Relaxed structures: Li3OBr

In Li3OBr, every Li atom was replaced by K or Rb. Each began in the structure of Li3OBr, and the atoms and the lattice relaxed within its symmetry.

Li3OBr (Pm-3m), relaxed in r2SCAN (VASP):
{"group": "Pm-3m", "cell": {"a": 3.953}, "sites": [["Br", "1b", 0.5, 0.5, 0.5], ["Li", "3d", 0, 0, 0.5], ["O", "1a", 0, 0, 0]]}

Li3OBr (Pm-3m), relaxed in WC (GPAW):
{"group": "Pm-3m", "cell": {"a": 3.975}, "sites": [["Br", "1b", 0.5, 0.5, 0.5], ["Li", "3d", 0, 0, 0.5], ["O", "1a", 0, 0, 0]]}

K3OBr (Pm-3m), relaxed in r2SCAN (VASP):
{"group": "Pm-3m", "cell": {"a": 5.197}, "sites": [["Br", "1b", 0.5, 0.5, 0.5], ["K", "3d", 0, 0, 0.5], ["O", "1a", 0, 0, 0]]}

K3OBr (Pm-3m), relaxed in WC (GPAW):
{"group": "Pm-3m", "cell": {"a": 5.174}, "sites": [["Br", "1b", 0.5, 0.5, 0.5], ["K", "3d", 0, 0, 0.5], ["O", "1a", 0, 0, 0]]}

Rb3OBr (Pm-3m), unstable to distortion according to a learned potential, relaxed in r2SCAN (VASP):
{"group": "Pm-3m", "cell": {"a": 5.488}, "sites": [["Br", "1b", 0.5, 0.5, 0.5], ["O", "1a", 0, 0, 0], ["Rb", "3d", 0, 0, 0.5]]}

Rb3OBr (Pm-3m), unstable to distortion according to a learned potential, relaxed in PBEsol (VASP):
{"group": "Pm-3m", "cell": {"a": 5.451}, "sites": [["Br", "1b", 0.5, 0.5, 0.5], ["O", "1a", 0, 0, 0], ["Rb", "3d", 0, 0, 0.5]]}

Rb3OBr (Pm-3m), unstable to distortion according to a learned potential, relaxed in WC (GPAW):
{"group": "Pm-3m", "cell": {"a": 5.46}, "sites": [["Br", "1b", 0.5, 0.5, 0.5], ["O", "1a", 0, 0, 0], ["Rb", "3d", 0, 0, 0.5]]}
